Relaxed structures from a DFT study of Ga on Ti's site in Pb2ZrTiO6 (R3m)

They can include metastable forms and reference structures, such as a clean host or a free molecule. Learned potentials proposed many of the starting structures, and made any amorphous part.

A periodic cell (GaO78Pb26Ti12Zr13, charge +3), relaxed in r2SCAN:
130
Lattice="11.4679 -3.3105 4.7477 8.6009 1.6552 -9.4954 2.867 8.2762 9.4954" pbc="T T T"
O 9.924 2.136 -7.665
Ga 8.686 1.767 -6.089
O 9.994 0.564 -5.393
O 12.885 0.918 -5.265
O 8.736 3.466 -5.345
O 15.729 0.765 -5.188
O 7.241 1.036 -5.027
Pb 11.546 3.408 -4.787
Zr 11.474 0.024 -3.892
Zr 17.186 -0.012 -3.943
Zr 8.611 4.954 -3.846
O 15.913 -1.258 -2.909
O 13.114 -0.761 -2.869
O 11.303 1.762 -2.871
O 12.943 3.934 -2.86
O 7.152 3.955 -2.852
O 18.735 -1.354 -2.848
O 17.192 1.609 -2.754
O 5.507 1.769 -2.827
O 10.242 4.265 -2.84
Pb 11.367 6.727 -2.577
Pb 8.603 1.648 -2.454
Pb 14.361 1.838 -2.485
Ti 14.223 -1.554 -1.494
Ti 5.721 3.302 -1.477
Ti 11.469 3.261 -1.518
Ti 17.235 3.321 -1.484
O 2.894 0.062 -0.591
O 12.835 2.339 -0.593
O 7.095 2.382 -0.559
O 17.209 5.01 -0.591
O 10.014 7.318 -0.635
O 8.678 0.02 -0.529
O 14.505 0.004 -0.543
O 18.568 2.51 -0.47
O 4.237 2.594 -0.493
O 10.002 2.578 -0.544
O 15.676 2.662 -0.542
O 11.664 4.918 -0.487
O 12.838 7.694 -0.414
Pb 17.283 -0.058 -0.051
Pb 14.477 4.909 -0.11
Pb 8.525 5.052 -0.103
Pb 5.77 0.024 -0.01
Pb 11.415 0.065 -0.019
Zr 11.458 6.463 0.719
Zr 2.822 1.604 0.935
Zr 14.356 1.649 0.885
Zr 8.589 1.712 0.896
Zr 17.218 6.645 0.908
O 9.995 8.8 1.682
O 14.09 3.468 1.82
O 7.369 6.091 1.828
O 12.832 0.742 1.894
O 4.401 0.827 1.917
O 7.115 0.765 1.913
O 10.119 0.867 1.912
O 19.936 3.398 1.921
O 8.402 3.517 1.865
O 10.021 5.714 1.896
O 15.717 5.651 1.869
O 18.755 5.794 1.881
O 11.311 -1.575 1.95
O 15.91 0.957 1.952
O 2.662 3.345 1.953
O 12.975 6.059 2.015
Pb 17.269 3.309 2.236
Pb 14.326 8.264 2.248
Pb 14.476 -1.694 2.294
Pb 8.656 -1.629 2.256
Pb 5.756 3.236 2.312
Pb 11.589 3.259 2.271
Pb 7.987 8.15 2.347
Ti 8.65 4.958 3.233
Ti 14.299 5.02 3.225
Ti 5.724 -0.006 3.28
Ti 11.477 0.003 3.266
Ti 20.059 4.987 3.251
O 15.703 4.043 4.15
O 8.652 6.737 4.09
O 20.204 6.671 4.073
O 12.833 -0.876 4.238
O 5.805 1.681 4.177
O 11.546 1.676 4.186
O 17.403 1.659 4.216
O 9.928 4.105 4.239
O 12.834 4.245 4.176
O 7.091 4.304 4.166
O 18.609 4.296 4.241
O 10.023 -0.764 4.262
O 4.197 4.057 4.258
O 14.512 6.573 4.259
Pb 17.178 6.583 4.64
Pb 11.51 6.72 4.635
Pb 14.234 1.54 4.695
Pb 8.643 1.634 4.722
Pb 5.755 6.644 4.759
Zr 17.031 3.274 5.532
Zr 5.769 3.356 5.629
Zr 11.46 3.357 5.62
Zr 8.681 8.312 5.608
O 9.991 2.343 6.638
O 15.72 2.257 6.626
O 7.288 2.408 6.579
O 13.011 2.505 6.62
O 12.875 7.329 6.631
O 7.103 7.376 6.633
O 17.142 5.005 6.66
O 5.66 5.06 6.721
O 11.434 5.052 6.689
O 10.129 7.427 6.689
O 4.37 7.459 6.668
Pb 14.171 4.997 7.021
Pb 11.563 0.16 7.081
Pb 8.648 5.048 7.087
Ti 14.357 1.693 8.015
Ti 5.757 6.623 8.017
Ti 11.456 6.652 8.011
O 14.443 3.346 8.902
O 18.589 5.709 8.915
O 12.876 5.758 8.938
O 12.831 1.021 8.973
O 7.144 5.812 8.979
O 10.004 5.866 8.962
O 15.733 5.939 8.967
Pb 11.461 3.298 9.445
Zr 14.341 5 10.343
O 12.892 3.954 11.325
O 8.588 6.723 11.448
Pb 14.524 5.001 13.88

A periodic cell (GaO36Pb12Ti5Zr6, charge +3), relaxed in r2SCAN:
60
Lattice="5.7339 -6.621 -4.7477 -2.867 8.2762 -4.7477 5.7339 6.621 4.7477" pbc="T T T"
O 4.056 2.594 -7.775
Ga 2.86 1.815 -6.564
O 4.212 0.794 -5.278
O 7.042 5.711 -5.295
O 1.396 5.838 -5.276
O 5.846 -1.703 -5.216
O 2.692 3.198 -5.175
O 4.236 5.776 -5.225
O 2.81 0.378 -5.097
Pb 6.034 3.366 -5.092
Pb 0.139 3.345 -4.967
Zr 2.903 4.837 -3.923
Zr 8.638 5.022 -3.864
Zr 5.773 0 -3.847
O 4.074 -0.983 -3.069
O 7.035 4.06 -2.981
O 8.43 6.829 -2.994
O 1.23 4.282 -2.855
O 2.734 6.739 -2.859
O 4.03 9.199 -2.934
O 7.049 -0.946 -2.69
Pb 2.652 1.5 -2.657
Pb 5.819 6.512 -2.693
O 1.345 9.115 -2.677
Pb 5.908 -3.22 -2.59
O 5.746 1.693 -2.61
O 4.314 4.193 -2.591
Pb 0.261 6.552 -2.555
Pb 8.56 1.972 -2.492
O 6.88 8.939 -2.472
Ti 5.666 3.287 -1.614
Ti 2.904 8.249 -1.56
Ti 8.577 -1.66 -1.507
Ti -0.02 3.355 -1.492
Ti 2.889 -1.677 -1.446
O 1.561 2.59 -0.667
O 2.849 0.031 -0.586
O 7.435 2.863 -0.558
O 6.168 5.266 -0.595
O 4.388 7.524 -0.643
O 1.38 7.477 -0.487
O 2.799 9.926 -0.529
O 4.305 12.463 -0.492
O 8.429 -0.044 -0.425
O 10.209 2.318 -0.431
Pb 0.16 -0.054 -0.255
O 4.499 2.694 -0.279
Pb 5.855 -0.16 -0.15
Pb 2.699 4.758 -0.243
Pb 8.219 4.834 0.217
Zr 2.914 1.663 0.811
Zr 8.668 1.57 0.867
Zr 5.455 6.613 0.909
O 5.908 8.405 1.736
O 2.67 3.418 1.89
O 8.433 3.403 1.917
O 7.152 5.854 1.899
O 4.075 5.795 1.975
O 4.187 10.667 2.132
Pb 5.756 3.099 2.211

A periodic cell (GaO78Pb26Ti12Zr13, charge +3), relaxed in r2SCAN:
130
Lattice="11.4679 -3.3105 4.7477 8.6009 1.6552 -9.4954 2.867 8.2762 9.4954" pbc="T T T"
O 9.862 2.692 -7.681
Ga 8.62 1.811 -6.573
O 9.911 0.811 -5.253
O 12.802 0.898 -5.296
O 15.751 0.9 -5.305
O 8.48 3.291 -5.297
O 8.509 0.381 -5.077
Pb 11.463 3.274 -4.741
Zr 17.209 -0.034 -3.855
Zr 8.607 4.894 -3.906
Zr 11.514 -0.062 -3.847
O 5.979 1.771 -2.985
O 15.552 -0.711 -2.895
O 17.228 1.772 -2.871
O 12.771 4.118 -2.916
O 12.887 -0.997 -2.775
O 11.457 1.698 -2.815
O 10.069 4.035 -2.823
O 7.028 4.239 -2.813
O 18.455 -1.001 -2.646
Pb 8.541 1.612 -2.488
Pb 11.5 6.584 -2.48
Pb 14.39 1.633 -2.442
Ti 14.362 -1.647 -1.497
Ti 5.758 3.324 -1.504
Ti 11.478 3.274 -1.488
Ti 17.203 3.291 -1.51
O 8.642 0.025 -0.581
O 4.36 2.355 -0.637
O 15.8 2.442 -0.551
O 12.942 2.526 -0.564
O 18.674 2.583 -0.579
O 11.403 4.975 -0.575
O 17.118 4.986 -0.574
O 12.898 7.41 -0.571
O 10.061 7.472 -0.628
O 2.662 0.003 -0.547
O 14.304 -0.024 -0.537
O 7.186 2.486 -0.547
O 10.088 2.498 -0.458
Pb 8.839 5.056 -0.244
Pb 17.196 0.033 -0.09
Pb 14.369 4.943 -0.05
Pb 5.761 0.036 -0.039
Pb 11.442 0.067 -0.037
Zr 2.876 1.678 0.807
Zr 8.604 1.725 0.892
Zr 14.348 1.667 0.895
Zr 11.506 6.686 0.891
O 9.891 5.823 1.744
O 11.553 8.499 1.745
O 4.409 0.851 1.849
O 20.123 3.396 1.831
O 3.09 3.451 1.833
O 15.591 5.85 1.836
O 11.559 -1.559 1.914
O 7.092 0.739 1.854
O 10.039 0.659 1.876
O 15.791 0.677 1.908
O 12.758 0.858 1.871
O 14.357 3.43 1.893
O 18.608 5.616 1.912
O 12.891 5.707 1.976
O 8.698 3.411 2.06
O 7.243 5.854 2.106
Pb 8.527 8.208 2.145
Pb 5.553 3.208 2.224
Pb 14.485 8.107 2.229
Pb 8.619 -1.518 2.299
Pb 14.224 -1.524 2.263
Pb 17.359 3.314 2.275
Pb 11.599 3.483 2.265
Ti 11.441 0.062 3.25
Ti 8.572 4.963 3.152
Ti 20.094 4.997 3.221
Ti 5.708 -0.003 3.25
Ti 14.389 4.96 3.29
O 5.724 1.708 4.139
O 10.05 -0.853 4.215
O 12.954 -0.658 4.159
O 11.307 1.728 4.159
O 18.726 3.997 4.187
O 15.873 4.218 4.181
O 4.405 4.254 4.153
O 10.331 4.551 4.168
O 14.382 6.648 4.156
O 19.931 6.588 4.236
O 9.024 6.89 4.168
O 17.103 1.596 4.273
O 13.043 4.065 4.276
O 7.407 4.246 4.392
Pb 8.564 1.591 4.69
Pb 14.431 1.709 4.655
Pb 5.508 6.553 4.65
Pb 17.274 6.578 4.67
Pb 11.131 6.47 4.984
Zr 11.507 3.245 5.622
Zr 5.733 3.31 5.606
Zr 17.244 3.29 5.622
Zr 8.415 8.264 5.7
O 12.697 7.31 6.421
O 9.861 2.556 6.579
O 15.641 2.602 6.634
O 17.367 5.096 6.58
O 4.263 7.298 6.636
O 12.937 2.33 6.66
O 7.199 2.413 6.661
O 11.413 5.04 6.67
O 5.762 5.053 6.661
O 10.032 7.386 6.691
O 6.95 7.504 6.674
Pb 8.519 4.766 6.987
Pb 14.396 4.976 7.026
Pb 11.48 -0.013 7.053
Ti 14.321 1.66 7.977
Ti 5.733 6.592 7.996
Ti 11.456 6.623 8.087
O 12.973 0.727 8.909
O 14.298 3.292 8.949
O 15.889 5.666 8.944
O 12.986 5.885 8.887
O 18.82 5.889 8.87
O 7.155 5.867 8.955
O 10.115 5.806 9.066
Pb 3.036 8.196 9.231
Pb 11.455 3.251 9.47
Zr 8.616 4.972 10.358
Zr 14.307 4.992 10.368
O 12.719 4.203 11.366
O 8.504 6.712 11.432

A periodic cell (GaO36Pb12Ti5Zr6, charge +3), relaxed in r2SCAN:
60
Lattice="5.7339 -6.621 -4.7477 -2.867 8.2762 -4.7477 5.7339 6.621 4.7477" pbc="T T T"
O 3.793 -0.007 -7.731
O 3.948 2.768 -7.663
Ga 3.291 1.916 -6.175
O 5.544 -1.666 -5.275
O 4.575 0.963 -5.293
O 1.421 5.903 -5.272
O 4.313 5.716 -5.248
O 2.707 3.302 -5.054
O 7.151 5.95 -5.085
Pb 0.12 3.314 -4.884
Pb 5.926 3.394 -4.808
Pb -2.67 8.132 -4.845
Zr 8.731 4.889 -3.906
Zr 2.886 4.96 -3.864
Zr 5.726 0.025 -3.764
O 7.2 -1.075 -2.872
O 0.343 1.827 -2.948
O 3.096 6.777 -2.858
O 3.907 9.321 -2.908
O 5.937 1.783 -2.767
O 7.091 4.263 -2.843
O 1.099 4.667 -2.793
O 1.042 8.509 -2.813
O 4.226 -0.767 -2.748
O 4.313 4.084 -2.669
Pb 5.631 6.318 -2.672
O 6.814 8.83 -2.56
Pb 5.751 -3.155 -2.528
Pb 2.732 1.487 -2.491
Pb 8.508 1.677 -2.447
Pb 0.099 6.573 -2.237
O 7.271 7.846 -1.567
Ti 2.879 -1.693 -1.538
Ti -0.091 3.256 -1.482
Ti 2.956 8.208 -1.52
Ti 8.623 -1.679 -1.423
Ti 5.675 3.296 -1.448
O 4.294 12.287 -0.722
O 2.594 0.015 -0.582
O 1.538 2.669 -0.57
O 1.565 7.163 -0.566
O 2.612 9.91 -0.589
O 8.348 0.003 -0.512
O 10.165 2.295 -0.468
O 7.302 2.661 -0.526
O 5.769 5.044 -0.516
O 4.402 7.647 -0.527
O 4.482 2.379 -0.347
Pb 5.691 -0.085 -0.108
Pb 2.711 4.892 -0.106
Pb 8.507 4.871 -0.104
Zr 8.515 1.617 0.855
Zr 2.83 1.669 0.876
Zr 5.577 6.581 0.924
O 8.687 3.446 1.812
O 7.278 5.86 1.761
O 4.255 10.399 1.935
O 3.048 3.311 2.038
O 4.191 5.868 2.053
Pb 5.753 3.272 2.196

A periodic cell (GaO36Pb12Ti5Zr6, charge +3), relaxed in HSE06:
60
Lattice="5.7339 -6.621 -4.7477 -2.867 8.2762 -4.7477 5.7339 6.621 4.7477" pbc="T T T"
O 3.113 0.085 -7.742
O 4.084 2.596 -7.492
Ga 2.986 1.385 -6.362
O 1.614 3.124 -6.039
O 7.349 5.975 -5.354
O 5.714 -1.709 -5.324
O 4.473 0.902 -5.293
O 1.648 5.962 -5.324
O 4.453 5.619 -5.246
Pb 2.974 -1.61 -4.778
Pb 5.724 3.271 -4.8
Zr 8.521 4.922 -3.886
Zr 5.779 0.037 -3.85
Zr 2.95 5.208 -3.809
O 1.333 4.06 -3.219
O 3.097 -3.204 -2.916
O 4.212 3.876 -2.927
O 4.071 9.269 -2.916
O 7.202 -0.96 -2.762
O 4.199 -0.795 -2.82
O 5.86 1.746 -2.809
O 6.964 4.252 -2.839
O 1.403 8.887 -2.813
Pb 5.697 -3.153 -2.553
Pb 8.681 1.467 -2.557
O 3.105 6.696 -2.61
Pb 2.92 1.824 -2.467
Pb -0.006 6.627 -2.453
O 7.042 9.051 -2.524
Pb 5.785 6.711 -2.37
Ti 2.983 -1.7 -1.469
Ti 5.728 3.354 -1.511
Ti 2.802 8.39 -1.507
Ti 8.615 -1.656 -1.441
Ti -0.026 3.236 -1.417
O 1.494 2.505 -0.568
O 5.475 5.009 -0.591
O 2.609 9.979 -0.562
O 8.572 -0.015 -0.491
O 4.356 2.329 -0.537
O 10.155 2.367 -0.498
O 7.146 2.636 -0.517
O 7.371 7.13 -0.539
O 4.606 8.065 -0.514
O 4.656 11.867 -0.523
O 2.658 -0.197 -0.404
O 1.656 7.4 -0.409
Pb 0.148 -0.017 -0.2
Pb 5.661 0.252 -0.146
Pb 2.906 4.958 0.012
Pb 5.583 9.927 0.137
Zr 8.486 1.734 0.807
Zr 5.88 6.601 0.896
Zr 2.791 1.656 0.957
O 4.148 5.937 1.81
O 3.015 3.403 1.907
O 5.873 8.357 1.905
O 4.31 10.516 1.857
O 7.134 5.554 2.032
Pb 5.735 3.349 2.252

A periodic cell (GaO36Pb12Ti5Zr6, charge +1), relaxed in HSE06:
60
Lattice="5.7339 -6.621 -4.7477 -2.867 8.2762 -4.7477 5.7339 6.621 4.7477" pbc="T T T"
O 4.102 2.606 -7.741
Ga 2.838 1.863 -6.585
O 2.835 3.417 -5.36
O 5.736 -1.664 -5.289
O 4.245 5.832 -5.291
O 4.388 0.904 -5.242
O 7.055 5.766 -5.235
O 1.334 5.902 -5.209
O 2.948 0.748 -5.058
Pb 5.77 3.334 -4.759
Pb 2.963 8.217 -4.784
Zr 2.83 4.878 -3.934
Zr 8.58 5.029 -3.867
Zr 5.742 -0.014 -3.776
O 8.705 6.79 -2.957
O 7.133 4.05 -2.873
O 4.424 4.168 -2.855
O 2.981 6.717 -2.87
O 4.096 9.188 -2.908
O 7.206 -0.929 -2.84
O 4.163 -0.827 -2.83
O 5.792 1.76 -2.797
O 1.287 4.222 -2.84
O 1.432 8.977 -2.822
O 6.988 8.942 -2.668
Pb 2.661 1.462 -2.572
Pb 5.445 6.498 -2.578
Pb 5.95 -3.319 -2.486
Pb 0.081 6.505 -2.472
Pb 3.011 11.44 -2.467
Pb 8.448 1.842 -2.424
Ti 2.922 -1.696 -1.523
Ti -0.027 3.315 -1.481
Ti 5.68 3.307 -1.474
Ti 2.82 8.269 -1.484
Ti 8.597 -1.648 -1.437
O 2.669 0.018 -0.576
O 10.057 2.433 -0.562
O 1.433 2.603 -0.575
O 7.168 2.56 -0.553
O 5.82 5.07 -0.597
O 4.393 7.539 -0.602
O 2.848 9.915 -0.571
O 4.222 12.448 -0.619
O 8.444 -0.022 -0.489
O 4.348 2.574 -0.457
O 1.43 7.431 -0.543
Pb 0.203 -0.119 -0.208
Pb 2.649 4.791 -0.076
Pb 8.482 4.889 -0.048
Pb 5.643 9.931 -0.036
Zr 2.922 1.632 0.845
Zr 8.634 1.616 0.886
Zr 5.499 6.525 0.92
O 7.209 5.857 1.768
O 5.911 8.362 1.756
O 2.742 3.384 1.883
O 8.506 3.417 1.915
O 4.348 10.665 1.867
O 4.152 5.74 2.006

A periodic cell (GaO36Pb12Ti5Zr6, charge -1), relaxed in HSE06:
60
Lattice="5.7339 -6.621 -4.7477 -2.867 8.2762 -4.7477 5.7339 6.621 4.7477" pbc="T T T"
O 4.184 2.526 -7.658
Pb 3.025 4.861 -7.158
Ga 2.875 1.661 -6.283
O 5.717 -1.657 -5.331
O 4.405 0.887 -5.318
O 2.859 3.365 -5.313
O 1.404 5.845 -5.281
O 4.315 5.783 -5.334
O 7.167 5.855 -5.303
Pb 5.652 3.228 -4.776
Pb 0.063 3.348 -4.756
Pb -2.79 8.256 -4.75
Zr 5.67 -0.027 -3.871
Zr 8.593 4.932 -3.879
Zr 2.89 4.975 -3.87
O 7.213 -0.89 -2.896
O 4.138 -0.827 -2.862
O 5.848 1.736 -2.893
O 4.367 4.006 -2.878
O 1.367 4.107 -2.881
O 2.946 6.731 -2.887
O 8.701 6.7 -2.895
O 1.469 8.994 -2.857
O 7.177 8.973 -2.859
O 4.188 9.123 -2.909
O 7.091 4.119 -2.846
Pb 8.429 1.639 -2.45
Pb 2.757 1.724 -2.436
Pb -0.063 6.653 -2.407
Pb 5.836 6.74 -2.409
Ti 2.909 -1.651 -1.484
Ti 8.643 -1.654 -1.488
Ti -0.042 3.312 -1.485
Ti 5.71 3.342 -1.489
Ti 2.861 8.272 -1.493
O 2.749 -0.005 -0.571
O 8.501 0.003 -0.586
O 4.325 2.439 -0.578
O 1.443 2.535 -0.59
O 7.166 2.51 -0.585
O 10.072 2.457 -0.552
O 5.7 4.933 -0.553
O 1.513 7.399 -0.551
O 4.333 7.495 -0.591
O 2.844 9.92 -0.582
O 4.311 12.379 -0.585
O 7.195 7.331 -0.546
Pb 5.819 -0.005 -0.004
Pb 2.79 5.002 -0.007
Pb 8.488 5.076 -0.033
Zr 2.919 1.664 0.859
Zr 8.639 1.689 0.864
Zr 5.692 6.648 0.875
O 2.827 3.404 1.874
O 8.557 3.4 1.894
O 7.167 5.682 1.861
O 4.158 5.78 1.868
O 5.821 8.379 1.878
O 4.388 10.678 1.864
Pb 5.898 3.331 2.308

A periodic cell (GaO36Pb12Ti5Zr6, net moment 1 μB), relaxed in HSE06:
60
Lattice="5.7339 -6.621 -4.7477 -2.867 8.2762 -4.7477 5.7339 6.621 4.7477" pbc="T T T"
O 3.058 0.097 -7.673
O 4.186 2.542 -7.661
Pb 3.005 4.849 -7.167
Ga 2.926 1.651 -6.334
O 4.473 0.932 -5.357
O 5.677 -1.659 -5.336
O 2.891 3.327 -5.297
O 1.434 5.848 -5.321
O 4.327 5.771 -5.321
O 7.18 5.87 -5.303
Pb 5.609 3.223 -4.799
Pb -0.015 3.352 -4.752
Pb 2.969 8.259 -4.751
Zr 5.677 -0.007 -3.88
Zr 8.57 4.942 -3.876
Zr 2.872 4.955 -3.883
O 7.17 -0.934 -2.894
O 4.074 -0.772 -2.92
O 5.856 1.746 -2.884
O 4.371 4.034 -2.864
O 1.359 4.123 -2.879
O 3.016 6.737 -2.894
O 4.189 9.185 -2.91
O 7.085 4.16 -2.829
O 1.489 8.994 -2.833
O 7.196 8.96 -2.82
Pb 8.41 1.68 -2.453
Pb 2.717 1.759 -2.463
Pb -0.098 6.626 -2.436
Pb 5.742 6.602 -2.424
Ti 8.625 -1.669 -1.487
Ti -0.053 3.314 -1.486
Ti 5.703 3.325 -1.479
Ti 2.85 8.262 -1.494
Ti 2.891 -1.642 -1.445
O 2.752 -0.02 -0.55
O 8.475 0.008 -0.564
O 4.34 2.431 -0.558
O 10.101 2.407 -0.574
O 1.459 2.547 -0.585
O 7.192 2.546 -0.584
O 4.417 7.531 -0.61
O 2.858 9.918 -0.565
O 4.357 12.321 -0.596
O 5.664 4.944 -0.543
O 7.369 7.155 -0.527
O 1.572 7.377 -0.529
Pb 0.075 -0.009 -0.017
Pb 2.737 4.954 -0.013
Pb 8.406 5.117 0.133
Zr 8.659 1.629 0.848
Zr 2.928 1.656 0.864
Zr 5.612 6.626 0.894
O 8.603 3.473 1.772
O 5.862 8.378 1.836
O 2.863 3.399 1.887
O 7.117 5.669 1.897
O 4.115 5.806 1.883
O 4.379 10.651 1.851
Pb 5.847 3.252 2.305

A periodic cell (GaO36Pb12Ti5Zr6, charge +2, net moment 1 μB), relaxed in HSE06:
60
Lattice="5.7339 -6.621 -4.7477 -2.867 8.2762 -4.7477 5.7339 6.621 4.7477" pbc="T T T"
O 4.029 2.622 -7.792
Ga 2.747 1.926 -6.675
O 4.427 0.911 -5.272
O 2.713 3.34 -5.32
O 4.203 5.824 -5.268
O 5.763 -1.68 -5.222
O 7.012 5.714 -5.223
O 1.299 5.873 -5.207
O 3.131 0.77 -5.118
Pb 6.048 3.344 -4.933
Pb 0.02 3.348 -4.808
Pb 2.965 8.155 -4.82
Zr 2.895 4.824 -3.941
Zr 5.813 -0.039 -3.755
Zr 8.648 5.06 -3.846
O 7.11 4.08 -2.907
O 2.805 6.718 -2.859
O 8.497 6.814 -2.927
O 4.016 9.193 -2.903
O 4.213 -0.857 -2.796
O 7.204 -0.94 -2.768
O 5.763 1.744 -2.76
O 1.273 4.251 -2.837
O 1.34 9 -2.757
O 4.385 4.186 -2.749
Pb 5.655 6.376 -2.626
Pb 0.364 6.569 -2.576
O 6.82 8.949 -2.557
Pb 5.956 -3.238 -2.519
Pb 2.6 1.485 -2.508
Pb 2.975 11.426 -2.461
Pb 8.542 1.891 -2.437
Ti 2.945 -1.678 -1.554
Ti 5.649 3.234 -1.552
Ti -0.052 3.376 -1.461
Ti 2.907 8.237 -1.489
Ti 8.603 -1.644 -1.446
O 2.684 0.032 -0.582
O 1.466 2.609 -0.622
O 7.202 2.594 -0.571
O 5.899 5.111 -0.594
O 4.375 7.535 -0.605
O 2.778 9.929 -0.55
O 4.192 12.503 -0.586
O 10.067 2.422 -0.521
O 1.444 7.447 -0.502
O 8.43 -0.051 -0.448
O 4.351 2.604 -0.422
Pb 0.21 -0.127 -0.286
Pb 2.71 4.722 -0.157
Pb 8.36 4.794 -0.048
Zr 2.898 1.632 0.848
Zr 8.581 1.598 0.874
Zr 5.493 6.523 0.916
O 5.903 8.366 1.728
O 7.221 5.9 1.782
O 2.705 3.384 1.896
O 8.44 3.423 1.903
O 4.163 5.729 2.041
O 4.303 10.646 1.952

A periodic cell (GaO36Pb12Ti5Zr6, charge +3), relaxed in DD-RSH-CAM:
60
Lattice="5.7339 -6.621 -4.7477 -2.867 8.2762 -4.7477 5.7339 6.621 4.7477" pbc="T T T"
O 4.088 2.535 -7.523
Ga 2.974 1.357 -6.369
O 1.599 3.096 -6.068
O 5.731 -1.722 -5.349
O 4.454 0.843 -5.311
O 1.64 5.936 -5.337
O 7.322 5.937 -5.346
O 4.441 5.658 -5.242
Pb 2.982 -1.602 -4.752
Pb 5.736 3.277 -4.752
Zr 8.531 4.897 -3.881
Zr 5.782 0.048 -3.842
Zr 2.954 5.242 -3.804
O 1.365 4.035 -3.267
O 8.801 6.68 -3.001
O 3.085 -3.217 -2.92
O 4.225 3.929 -2.913
O 6.969 4.217 -2.85
O 4.078 9.264 -2.919
O 4.232 -0.856 -2.836
O 7.231 -0.927 -2.774
O 5.802 1.757 -2.826
O 1.426 8.943 -2.822
O 3.06 6.737 -2.622
Pb 5.663 -3.115 -2.52
Pb 8.71 1.436 -2.529
Pb 2.927 1.883 -2.453
O 7.036 9.038 -2.54
Pb 0.002 6.621 -2.401
Pb 5.787 6.722 -2.323
Ti 2.978 -1.707 -1.462
Ti 5.735 3.364 -1.5
Ti 2.8 8.398 -1.511
Ti 8.613 -1.66 -1.423
Ti -0.035 3.222 -1.425
O 1.484 2.483 -0.582
O 5.514 5 -0.583
O 2.629 9.992 -0.571
O 8.591 -0.012 -0.507
O 4.339 2.359 -0.545
O 10.139 2.38 -0.516
O 7.126 2.593 -0.527
O 7.343 7.13 -0.548
O 4.602 8.084 -0.526
O 4.66 11.871 -0.541
O 2.679 -0.201 -0.421
O 1.609 7.441 -0.442
Pb 0.187 -0.025 -0.15
Pb 5.644 0.296 -0.116
Pb 2.911 4.956 0.051
Pb 5.596 9.928 0.123
Zr 8.483 1.736 0.805
Zr 5.894 6.598 0.914
Zr 2.782 1.663 0.965
O 4.172 5.925 1.815
O 4.355 10.526 1.833
O 2.988 3.416 1.899
O 5.853 8.362 1.892
O 7.173 5.565 2.018
Pb 5.73 3.337 2.291

A periodic cell (GaO36Pb12Ti5Zr6, charge +1), relaxed in DD-RSH-CAM:
60
Lattice="5.7339 -6.621 -4.7477 -2.867 8.2762 -4.7477 5.7339 6.621 4.7477" pbc="T T T"
O 4.164 2.568 -7.747
Ga 2.871 1.881 -6.59
O 2.921 3.439 -5.371
O 5.767 -1.67 -5.299
O 4.244 5.864 -5.289
O 4.428 0.87 -5.243
O 7.049 5.765 -5.237
O 1.335 5.872 -5.232
O 2.998 0.767 -5.087
Pb 2.985 8.213 -4.755
Pb 5.747 3.322 -4.739
Zr 2.818 4.881 -3.936
Zr 8.558 5.037 -3.873
Zr 5.741 -0.018 -3.749
O 8.706 6.791 -2.975
O 7.14 4.047 -2.869
O 1.293 4.182 -2.861
O 4.437 4.203 -2.86
O 2.978 6.718 -2.867
O 4.127 9.17 -2.906
O 7.213 -0.928 -2.838
O 4.157 -0.835 -2.832
O 5.769 1.765 -2.8
O 1.465 8.992 -2.828
O 7.074 9.03 -2.723
Pb 2.616 1.429 -2.568
Pb 5.982 -3.326 -2.471
Pb 5.408 6.466 -2.542
Pb 8.445 1.861 -2.403
Pb 0.059 6.493 -2.427
Pb 3.018 11.429 -2.442
Ti 2.927 -1.711 -1.519
Ti -0.031 3.308 -1.478
Ti 5.673 3.303 -1.472
Ti 2.804 8.269 -1.481
Ti 8.597 -1.633 -1.425
O 2.692 0.003 -0.595
O 10.028 2.477 -0.586
O 1.411 2.578 -0.588
O 7.148 2.555 -0.569
O 5.794 5.053 -0.587
O 4.349 7.515 -0.593
O 2.872 9.913 -0.584
O 4.223 12.466 -0.632
O 8.459 -0.009 -0.501
O 4.334 2.585 -0.478
O 1.423 7.447 -0.544
Pb 0.219 -0.12 -0.177
Pb 2.629 4.776 -0.055
Pb 8.455 4.907 -0.023
Pb 5.6 9.925 0.01
Zr 2.947 1.623 0.833
Zr 8.641 1.626 0.888
Zr 5.457 6.515 0.925
O 7.2 5.899 1.742
O 5.846 8.357 1.766
O 4.36 10.699 1.847
O 2.716 3.37 1.874
O 8.466 3.435 1.902
O 4.139 5.704 2.007

A periodic cell (GaO36Pb12Ti5Zr6, charge -1), relaxed in DD-RSH-CAM:
60
Lattice="5.7339 -6.621 -4.7477 -2.867 8.2762 -4.7477 5.7339 6.621 4.7477" pbc="T T T"
O 4.207 2.489 -7.653
Pb 3.016 4.849 -7.133
Ga 2.872 1.661 -6.28
O 5.746 -1.658 -5.339
O 4.369 0.845 -5.325
O 2.895 3.362 -5.326
O 1.4 5.822 -5.296
O 4.304 5.804 -5.343
O 7.158 5.827 -5.318
Pb 5.665 3.233 -4.742
Pb 0.057 3.344 -4.726
Pb -2.795 8.252 -4.713
Pb 2.952 8.266 -4.722
Zr 5.665 -0.027 -3.87
Zr 8.592 4.936 -3.873
Zr 2.892 4.969 -3.867
O 4.155 -0.862 -2.867
O 7.236 -0.852 -2.909
O 5.807 1.733 -2.902
O 4.384 4.035 -2.88
O 1.38 4.082 -2.895
O 7.095 4.086 -2.865
O 2.911 6.733 -2.896
O 8.655 6.704 -2.899
O 1.506 9.033 -2.872
O 7.212 9.006 -2.871
O 4.221 9.086 -2.91
Pb 8.422 1.623 -2.425
Pb 2.761 1.721 -2.399
Pb -0.069 6.654 -2.376
Pb 5.83 6.752 -2.388
Ti 2.916 -1.651 -1.484
Ti 8.643 -1.657 -1.49
Ti -0.049 3.312 -1.486
Ti 5.708 3.344 -1.491
Ti 2.858 8.273 -1.496
O 2.795 -0.003 -0.582
O 8.54 0.001 -0.597
O 1.428 2.507 -0.602
O 4.303 2.467 -0.589
O 7.152 2.482 -0.594
O 10.055 2.483 -0.564
O 5.729 4.932 -0.566
O 1.488 7.435 -0.578
O 7.167 7.373 -0.565
O 4.307 7.462 -0.594
O 2.879 9.927 -0.589
O 4.3 12.407 -0.592
Pb 2.792 4.999 0.018
Pb 8.486 5.071 -0.005
Zr 2.918 1.66 0.868
Zr 8.641 1.687 0.868
Zr 5.69 6.654 0.876
O 7.187 5.719 1.847
O 2.804 3.409 1.862
O 8.533 3.407 1.88
O 4.179 5.746 1.863
O 5.778 8.386 1.868
O 4.406 10.712 1.858
Pb 5.891 3.337 2.336
